Magnetic moments of GdPdIn4 (P21/m)

The starting structure is that of SrPdIn4 (Cmcm), with Sr replaced by Gd.

VASP relaxed the atoms and the lattice in PBE+U, with PBE PAW potentials (Pd, In_d, Gd), a 520 eV cutoff, Gaussian smearing of 0.1 eV, U = 6 eV on Gd f and 4×3×3 k-points along the computed cell's own vectors. The spins are collinear and spin–orbit coupling is left out, so no moment has an orbital part. An atom's moment is the part within a sphere round it, so the atoms' moments needn't add up to the cell's. In a test, a search of spin orders like the one below ended with antiparallel spins for three in four known antiferromagnets, and with parallel ones for seven in eight ferromagnets.

Computing times, on virtual CPUs of a shared server
Method | k-points | Work | Runs | Total CPU time
PBE+U (VASP) | 4×3×3 | 1 cell of 24 atoms, relaxed | 8 | 31 h
A total includes any relaxation, mostly from another method's geometry, and further runs for band edges, spin states, other properties or references, whose cells and meshes can differ.

The relaxed crystal lies within 0.1 Å of the higher symmetry Cmcm. In a test of crystals so near a higher symmetry, about one in twenty had stopped over 1 meV per atom short of its minimum. The PBE+U formation energy is against the pure elements, each relaxed by the same method, and has no fitted corrections. In a test on known compounds, such values lay typically 0.05 eV per atom from measured enthalpies, and over 0.18 in one case of ten. It doesn't show whether the crystal is stable against other compounds.

The crystal is monoclinic (P21/m). Its 24-atom cell in extended XYZ format, in Å:
24
Lattice="0 0 7.5237 2.2943 -8.4078 0 9.0518 -0.0339 0" pbc="T T T"
Pd 2.279 -4.602 5.643
Pd 4.541 -3.823 1.881
Pd 6.805 -4.619 5.643
Pd 9.067 -3.84 1.881
In 4.542 -5.36 7.156
In 2.279 -3.065 0.368
In 4.542 -5.36 4.13
In 2.263 -0.008 0
In 2.279 -3.065 3.394
In 2.263 -0.008 3.762
In 4.525 -1.109 1.881
In 2.295 -7.316 5.643
In 9.067 -5.377 7.156
In 6.805 -3.082 0.368
In 9.067 -5.377 4.13
In 6.789 -0.025 0
In 6.805 -3.082 3.394
In 6.789 -0.025 3.762
In 9.051 -1.126 1.881
In 6.821 -7.333 5.643
Gd 4.543 -2.115 5.643
Gd 2.277 -6.31 1.881
Gd 9.069 -2.132 5.643
Gd 6.803 -6.327 1.881

Spin moments in μB, in the same order of atoms:
PBE+U: 0.00 0.00 0.00 0.00 0.00 0.00 0.00 0.00 0.00 0.00 0.00 0.00 0.00 0.00 0.00 0.00 0.00 0.00 0.00 0.00 6.95 6.95 −6.95 −6.95

Property | Method and value
Net spin moment of the 24-atom cell | PBE+U gives 0.00 μB
Formation energy | PBE+U gives −0.443 eV/atom
Volume | PBE+U gives 23.83 Å³ per atom

In PBE+U the state given has antiparallel spins that cancel, and no gap or one of under 0.1 eV. Its spins started with sizes of 7 μB on Gd. The cell was doubled to hold this order. The crystal was first relaxed from a start with parallel spins, and two other patterns of signs were then tried at that geometry. The lower lay 8 meV per atom of Gd below the first state, so it was relaxed in its turn and is the one given. The first had parallel spins, with a net moment of 28.54 μB for this cell. So small a difference leaves the true order open. The relaxation kept the symmetry of the atoms and their starting spins. Any distortions of under 0.02 Å were then averaged out. The crystal started in the space group Cmcm and ended in P21/m. That change may belong to this one state at 0 K, and need not be seen in a sample.